Relaxed structures: PtSi

In PtSi, one Si atom in 16 was replaced by As or Sn. All runs used one cell of 32 atoms, in which the atoms and the lattice relaxed.

As substituting for Si in PtSi (Pnma), 1 in 16, relaxed in r2SCAN:
32
Lattice="-5.6472 0 -5.954 5.6568 0 -5.9631 5.652 -7.2437 -0.0045" pbc="T T T"
Pt 0.039 -0.891 -10.763
Pt 2.897 -4.544 -10.099
Si 6.674 -6.338 -9.434
Si 1.03 -2.695 -9.422
Si 4.654 -4.534 -8.448
Si -0.998 -0.899 -8.443
Pt 2.721 -6.338 -7.813
Pt 8.455 -6.338 -7.795
Pt 2.799 -2.752 -7.76
Pt 5.662 -6.338 -7.173
Pt -0.032 -2.724 -7.123
Pt 5.62 -2.709 -7.128
Si 1.782 -4.52 -6.46
Si 7.509 -4.513 -6.456
Si -3.87 -0.913 -6.455
Si 1.857 -0.92 -6.452
As 3.836 -6.338 -5.462
Si 9.487 -6.338 -5.482
Si -1.806 -2.721 -5.459
Si 3.846 -2.711 -5.463
Pt 0.034 -4.542 -4.804
Pt 5.737 -4.47 -4.799
Pt 0.085 -0.963 -4.795
Pt 2.82 -4.429 -4.086
Pt -2.832 -1.004 -4.081
Pt 2.893 -0.889 -4.14
Si 6.64 -6.338 -3.502
Si 1.025 -2.738 -3.464
Si 4.647 -4.52 -2.508
Si -1.005 -0.913 -2.503
Pt 2.794 -2.68 -1.802
Pt 5.585 -6.338 -1.172

Sn substituting for Si in PtSi (Pnma), 1 in 16, relaxed in r2SCAN:
32
Lattice="-5.6556 0 -5.9644 5.6867 0 -5.9941 5.6711 -7.2586 -0.0148" pbc="T T T"
Pt 0.044 -0.89 -10.816
Pt 2.941 -4.565 -10.147
Si 6.731 -6.351 -9.51
Si 1.016 -2.694 -9.429
Si 4.681 -4.561 -8.48
Si -0.991 -0.883 -8.465
Pt 2.737 -6.351 -7.866
Pt 8.516 -6.351 -7.837
Pt 2.808 -2.775 -7.778
Pt 5.771 -6.351 -7.257
Pt 5.638 -2.722 -7.158
Pt -0.033 -2.722 -7.144
Si 1.787 -4.54 -6.484
Si 7.552 -4.519 -6.5
Si -3.884 -0.904 -6.469
Si 1.881 -0.925 -6.485
Si 9.545 -6.351 -5.525
Si -1.803 -2.724 -5.472
Si 3.868 -2.72 -5.487
Sn 3.893 -6.351 -5.43
Pt 0.029 -4.554 -4.837
Pt 5.806 -4.469 -4.825
Pt 0.135 -0.975 -4.81
Pt 2.926 -0.879 -4.168
Pt 2.805 -4.386 -4.072
Pt -2.866 -1.058 -4.057
Si 6.675 -6.351 -3.54
Si 1.001 -2.75 -3.449
Si 4.657 -4.508 -2.536
Si -1.015 -0.936 -2.521
Pt 2.793 -2.669 -1.799
Pt 5.594 -6.351 -1.219

Sn substituting for Si in PtSi (Pnma), 1 in 16, relaxed in PBEsol:
32
Lattice="-5.6157 0 -5.9326 5.6443 0 -5.9599 5.63 -7.2543 -0.0137" pbc="T T T"
Pt 0.019 -0.891 -10.763
Pt 2.891 -4.553 -10.082
Si 6.677 -6.347 -9.465
Si 1.005 -2.696 -9.385
Si 4.644 -4.56 -8.421
Si -0.986 -0.881 -8.407
Pt 2.748 -6.347 -7.841
Pt 8.476 -6.347 -7.806
Pt 2.815 -2.775 -7.747
Pt 5.748 -6.347 -7.196
Pt -0.007 -2.72 -7.093
Pt 5.623 -2.721 -7.107
Si 1.773 -4.539 -6.46
Si 7.496 -4.516 -6.477
Si 1.866 -0.925 -6.463
Si -3.857 -0.902 -6.447
Si 9.471 -6.347 -5.481
Sn 3.851 -6.347 -5.392
Si -1.79 -2.718 -5.432
Si 3.84 -2.723 -5.446
Pt 0.004 -4.55 -4.817
Pt 5.738 -4.462 -4.808
Pt 0.108 -0.978 -4.794
Pt 2.876 -0.887 -4.136
Pt 2.763 -4.39 -4.041
Pt -2.867 -1.051 -4.028
Si 6.625 -6.347 -3.532
Si 0.991 -2.745 -3.438
Si 4.623 -4.508 -2.505
Si -1.007 -0.933 -2.492
Pt 2.8 -2.666 -1.801
Pt 5.582 -6.347 -1.197
